Relaxed structures: BiInNi2O6

In BiInNi2O6, one Bi atom in 4 was replaced by Mg, Sn or Pb. All runs used one cell of 40 atoms, in which the atoms and the lattice relaxed.

BiInNi2O6 (R3), relaxed in HSE06 (doubtful: the cells may be in different spin or electronic states, so their differences needn't come from the stated change):
{"group": "R3", "cell": {"a": 5.285, "c": 13.276}, "sites": [["Bi", "3a", 0, 0, 0.0255], ["In", "3a", 0, 0, 0.5151], ["Ni", "3a", 0, 0, 0.2978], ["Ni", "3a", 0, 0, 0.7978], ["O", "9b", 0.0125, 0.4363, 0.0548], ["O", "9b", 0.0137, 0.61, 0.5546]]}

BiInNi2O6 (R3), relaxed in HISS (doubtful: the cells may be in different spin or electronic states, so their differences needn't come from the stated change):
{"group": "R3", "cell": {"a": 5.252, "c": 13.198}, "sites": [["Bi", "3a", 0, 0, 0.0258], ["In", "3a", 0, 0, 0.5153], ["Ni", "3a", 0, 0, 0.2979], ["Ni", "3a", 0, 0, 0.7981], ["O", "9b", 0.012, 0.4384, 0.0545], ["O", "9b", 0.0137, 0.61, 0.5545]]}

Mg substituting for Bi in BiInNi2O6 (R3), 1 in 4, spin-polarized, relaxed in r2SCAN:
{"group": "R3", "cell": {"a": 10.549, "c": 13.355}, "sites": [["Bi", "9b", 0.168, 0.3363, 0.3571], ["In", "3a", 0, 0, 0.5117], ["In", "9b", 0.167, 0.3362, 0.8461], ["Mg", "3a", 0, 0, 0.006], ["Ni", "3a", 0, 0, 0.2914], ["Ni", "3a", 0, 0, 0.8001], ["Ni", "9b", 0.0061, 0.504, 0.798], ["Ni", "9b", 0.1713, 0.3431, 0.6282], ["O", "9b", 0.0003, 0.2907, 0.0567], ["O", "9b", 0.0318, 0.6777, 0.2219], ["O", "9b", 0.037, 0.1826, 0.225], ["O", "9b", 0.0482, 0.8757, 0.7233], ["O", "9b", 0.1436, 0.465, 0.2206], ["O", "9b", 0.1478, 0.6716, 0.7278], ["O", "9b", 0.1522, 0.0193, 0.8881], ["O", "9b", 0.1685, 0.126, 0.3898]]}

Mg substituting for Bi in BiInNi2O6 (R3), 1 in 4, spin-polarized, relaxed in PBEsol (doubtful):
{"group": "R3", "cell": {"a": 10.528, "c": 13.143}, "sites": [["Bi", "9b", 0.1674, 0.8318, 0.3599], ["In", "3a", 0, 0, 0.5173], ["In", "9b", 0.1665, 0.337, 0.8505], ["Mg", "3a", 0, 0, 0.0046], ["Ni", "3a", 0, 0, 0.2954], ["Ni", "3a", 0, 0, 0.796], ["Ni", "9b", 0.0073, 0.5055, 0.7947], ["Ni", "9b", 0.1695, 0.3423, 0.6302], ["O", "9b", 0.0312, 0.6726, 0.2229], ["O", "9b", 0.0385, 0.1775, 0.2256], ["O", "9b", 0.0451, 0.3758, 0.7201], ["O", "9b", 0.0527, 0.8741, 0.721], ["O", "9b", 0.1383, 0.4637, 0.2217], ["O", "9b", 0.1502, 0.6773, 0.7249], ["O", "9b", 0.157, 0.024, 0.888], ["O", "9b", 0.1627, 0.1207, 0.3884]]}

Mg substituting for Bi in BiInNi2O6 (R3), 1 in 4, spin-polarized, relaxed in HSE06:
{"group": "R3", "cell": {"a": 10.532, "c": 13.491}, "sites": [["Bi", "9b", 0.1678, 0.337, 0.3547], ["In", "3a", 0, 0, 0.508], ["In", "9b", 0.1675, 0.3356, 0.8427], ["Mg", "3a", 0, 0, 0.0073], ["Ni", "3a", 0, 0, 0.2892], ["Ni", "3a", 0, 0, 0.8027], ["Ni", "9b", 0.0058, 0.5033, 0.7997], ["Ni", "9b", 0.1712, 0.8278, 0.6261], ["O", "9b", 0.0024, 0.2926, 0.0596], ["O", "9b", 0.0328, 0.6821, 0.2209], ["O", "9b", 0.0362, 0.186, 0.224], ["O", "9b", 0.044, 0.8764, 0.7263], ["O", "9b", 0.1454, 0.6669, 0.7302], ["O", "9b", 0.1473, 0.4655, 0.2196], ["O", "9b", 0.1474, 0.0149, 0.8878], ["O", "9b", 0.1723, 0.1295, 0.3917]]}

Sn substituting for Bi in BiInNi2O6 (R3), 1 in 4, spin-polarized, relaxed in r2SCAN:
{"group": "R3", "cell": {"a": 10.608, "c": 13.609}, "sites": [["Bi", "9b", 0.0006, 0.5015, 0.0179], ["In", "3a", 0, 0, 0.5116], ["In", "9b", 0.1674, 0.3367, 0.8451], ["Ni", "3a", 0, 0, 0.2958], ["Ni", "3a", 0, 0, 0.7922], ["Ni", "9b", 0.0053, 0.5018, 0.798], ["Ni", "9b", 0.1665, 0.3379, 0.6296], ["O", "9b", 0.0287, 0.6772, 0.2224], ["O", "9b", 0.0326, 0.1786, 0.2261], ["O", "9b", 0.0383, 0.3674, 0.7259], ["O", "9b", 0.0459, 0.8636, 0.7223], ["O", "9b", 0.1462, 0.4692, 0.2252], ["O", "9b", 0.1548, 0.0181, 0.8919], ["O", "9b", 0.1569, 0.6743, 0.7237], ["O", "9b", 0.1641, 0.1262, 0.3908], ["Sn", "3a", 0, 0, 0.001]]}

Sn substituting for Bi in BiInNi2O6 (R3), 1 in 4, spin-polarized, relaxed in PBEsol (doubtful):
{"group": "R3", "cell": {"a": 10.583, "c": 13.286}, "sites": [["Bi", "9b", 0.002, 0.5022, 0.0251], ["In", "3a", 0, 0, 0.5144], ["In", "9b", 0.168, 0.3372, 0.8498], ["Ni", "3a", 0, 0, 0.2953], ["Ni", "3a", 0, 0, 0.7867], ["Ni", "9b", 0.005, 0.5007, 0.7975], ["Ni", "9b", 0.1661, 0.3384, 0.6304], ["O", "9b", 0.0309, 0.6736, 0.2218], ["O", "9b", 0.0369, 0.1783, 0.2247], ["O", "9b", 0.0455, 0.3728, 0.7239], ["O", "9b", 0.0529, 0.8678, 0.7209], ["O", "9b", 0.1405, 0.465, 0.2234], ["O", "9b", 0.1507, 0.6723, 0.7222], ["O", "9b", 0.1584, 0.0248, 0.8903], ["O", "9b", 0.1654, 0.1197, 0.3894], ["Sn", "3a", 0, 0, 0.0029]]}

Sn substituting for Bi in BiInNi2O6 (R3), 1 in 4, spin-polarized, relaxed in HSE06 (doubtful):
{"group": "R3", "cell": {"a": 10.553, "c": 14.124}, "sites": [["Bi", "9b", 0.1671, 0.3344, 0.3322], ["In", "3a", 0, 0, 0.5058], ["In", "9b", 0.1664, 0.3346, 0.8385], ["Ni", "3a", 0, 0, 0.2957], ["Ni", "3a", 0, 0, 0.7992], ["Ni", "9b", 0.0023, 0.5031, 0.7927], ["Ni", "9b", 0.1685, 0.3374, 0.6301], ["O", "9b", 0.0165, 0.3387, 0.7264], ["O", "9b", 0.0189, 0.842, 0.7266], ["O", "9b", 0.0227, 0.6798, 0.2299], ["O", "9b", 0.0243, 0.1811, 0.2298], ["O", "9b", 0.1504, 0.0095, 0.8954], ["O", "9b", 0.1544, 0.1513, 0.3943], ["O", "9b", 0.1555, 0.4763, 0.2292], ["O", "9b", 0.1666, 0.682, 0.727], ["Sn", "3a", 0, 0, 0.0007]]}

Sn substituting for Bi in BiInNi2O6 (R3), 1 in 4, spin-polarized, relaxed in HISS (doubtful):
{"group": "R3", "cell": {"a": 10.489, "c": 14.065}, "sites": [["Bi", "9b", 0.1671, 0.3346, 0.3317], ["In", "3a", 0, 0, 0.5052], ["In", "9b", 0.1668, 0.3349, 0.8377], ["Ni", "3a", 0, 0, 0.2954], ["Ni", "3a", 0, 0, 0.7991], ["Ni", "9b", 0.0022, 0.503, 0.7922], ["Ni", "9b", 0.1685, 0.3375, 0.6297], ["O", "9b", 0.0149, 0.3367, 0.7265], ["O", "9b", 0.0166, 0.8402, 0.7271], ["O", "9b", 0.0222, 0.6807, 0.2306], ["O", "9b", 0.0236, 0.182, 0.2304], ["O", "9b", 0.1494, 0.0082, 0.8952], ["O", "9b", 0.154, 0.1532, 0.3945], ["O", "9b", 0.157, 0.4771, 0.2299], ["O", "9b", 0.1676, 0.6822, 0.727], ["Sn", "3a", 0, 0, 0.0005]]}

Pb substituting for Bi in BiInNi2O6 (R3), 1 in 4, spin-polarized, relaxed in r2SCAN:
{"group": "R3", "cell": {"a": 10.645, "c": 13.478}, "sites": [["Bi", "9b", 0.0007, 0.5013, 0.0231], ["In", "3a", 0, 0, 0.511], ["In", "9b", 0.1661, 0.3345, 0.8465], ["Ni", "3a", 0, 0, 0.2939], ["Ni", "3a", 0, 0, 0.7923], ["Ni", "9b", 0.0029, 0.4999, 0.7991], ["Ni", "9b", 0.1659, 0.3357, 0.6278], ["O", "9b", 0.03, 0.6768, 0.2219], ["O", "9b", 0.0343, 0.18, 0.2242], ["O", "9b", 0.0442, 0.3732, 0.7252], ["O", "9b", 0.0499, 0.8695, 0.721], ["O", "9b", 0.141, 0.6701, 0.7253], ["O", "9b", 0.146, 0.4669, 0.223], ["O", "9b", 0.1596, 0.0238, 0.8885], ["O", "9b", 0.166, 0.1221, 0.3905], ["Pb", "3a", 0, 0, 0.0116]]}

Pb substituting for Bi in BiInNi2O6 (R3), 1 in 4, spin-polarized, relaxed in PBEsol (doubtful):
{"group": "R3", "cell": {"a": 10.616, "c": 13.204}, "sites": [["Bi", "9b", 0.1662, 0.3335, 0.3592], ["In", "3a", 0, 0, 0.5161], ["In", "9b", 0.1658, 0.3342, 0.8507], ["Ni", "3a", 0, 0, 0.2959], ["Ni", "3a", 0, 0, 0.7932], ["Ni", "9b", 0.0018, 0.5008, 0.7965], ["Ni", "9b", 0.167, 0.3354, 0.6293], ["O", "9b", 0.0329, 0.6747, 0.2224], ["O", "9b", 0.0361, 0.1764, 0.2229], ["O", "9b", 0.0473, 0.3751, 0.7214], ["O", "9b", 0.0501, 0.872, 0.7214], ["O", "9b", 0.1341, 0.6731, 0.7223], ["O", "9b", 0.1403, 0.4648, 0.2225], ["O", "9b", 0.1617, 0.0294, 0.8864], ["O", "9b", 0.1617, 0.1199, 0.3889], ["Pb", "3a", 0, 0, 0.0201]]}

Pb substituting for Bi in BiInNi2O6 (R3), 1 in 4, spin-polarized, relaxed in HSE06 (doubtful):
{"group": "R3", "cell": {"a": 10.591, "c": 14.134}, "sites": [["Bi", "9b", 0.1667, 0.3343, 0.3324], ["In", "3a", 0, 0, 0.5059], ["In", "9b", 0.0003, 0.4991, 0.506], ["Ni", "3a", 0, 0, 0.2954], ["Ni", "3a", 0, 0, 0.7993], ["Ni", "9b", 0.1649, 0.831, 0.1268], ["Ni", "9b", 0.167, 0.8324, 0.6295], ["O", "9b", 0.0169, 0.3394, 0.7256], ["O", "9b", 0.0181, 0.8429, 0.726], ["O", "9b", 0.0233, 0.6804, 0.2304], ["O", "9b", 0.0242, 0.1813, 0.2292], ["O", "9b", 0.153, 0.151, 0.3944], ["O", "9b", 0.1545, 0.0129, 0.8926], ["O", "9b", 0.1563, 0.4764, 0.229], ["O", "9b", 0.1571, 0.6825, 0.7282], ["Pb", "3a", 0, 0, 0.0065]]}

Pb substituting for Bi in BiInNi2O6 (R3), 1 in 4, spin-polarized, relaxed in HISS (doubtful):
{"group": "R3", "cell": {"a": 10.524, "c": 14.076}, "sites": [["Bi", "9b", 0.1667, 0.3345, 0.3318], ["In", "3a", 0, 0, 0.5054], ["In", "9b", 0, 0.4994, 0.5052], ["Ni", "3a", 0, 0, 0.2952], ["Ni", "3a", 0, 0, 0.7995], ["Ni", "9b", 0.1651, 0.8311, 0.1263], ["Ni", "9b", 0.1672, 0.8323, 0.629], ["O", "9b", 0.0004, 0.8474, 0.3945], ["O", "9b", 0.0154, 0.3376, 0.7256], ["O", "9b", 0.0155, 0.8409, 0.7267], ["O", "9b", 0.023, 0.6813, 0.231], ["O", "9b", 0.0235, 0.1821, 0.2298], ["O", "9b", 0.1531, 0.0112, 0.8927], ["O", "9b", 0.1578, 0.477, 0.2295], ["O", "9b", 0.1586, 0.6824, 0.7282], ["Pb", "3a", 0, 0, 0.0064]]}
